Cd4SeO3 (Cm)

This crystal was modelled from CdSe (P63mc) by replacing 75% of the Se by O in an ordered pattern.

r2SCAN: meta-GGA DFT (VASP), gave the structure
HSE06: hybrid DFT (VASP), at the r2SCAN geometry
PBEsol: plane-wave DFT (VASP), relaxed for itself

Computing times, on virtual CPUs of a shared Intel Xeon server
Method | k-points | One run
r2SCAN (VASP) | 9×9×9 | 3.9 min on 8 CPUs
PBEsol (VASP) | 9×9×9 | 2.8 min on 4 CPUs
HSE06 (VASP) | 5×5×5 | 61 min on 16 CPUs
One run is the wall time to compute the 8-atom cell from scratch, at fixed geometry with those k-points, plus any analysis of its bands, orbitals and charges, which differs between methods.

The density of states is a broadened average over interpolated bands, and can be 20% or more from the value at the Fermi level itself.

The crystal is monoclinic (Cm). Its primitive cell in POSCAR format:
Cd4SeO3
1.0
-3.928 0 0
0 6.189 0.4817
1.964 -3.5753 -6.0485
O Se Cd
3 1 4
Direct
0.765 0.0703 0.53
0.3409 0.6982 0.6818
0.0256 0.692 0.0513
0.5909 0.3484 0.1819
0.9499 0.2445 0.8999
0.5391 0.8688 0.0781
0.2194 0.824 0.4388
0.8155 0.5002 0.631

Property | Method and value
Band gap (eV) | r2SCAN gives 0.06, HSE06 gives 0.57, PBEsol gives 0.00
Formation energy (eV/atom) | r2SCAN gives −0.997, PBEsol gives −0.835
Volume per atom (Å³) | r2SCAN gives 17.53, PBEsol gives 17.26
Density of states within 0.4 eV of E_F (states/eV per atom) | PBEsol gives 0.12

The machine-learned potential MACE-MPA-0 has no result, as it relaxes the crystal to another structure.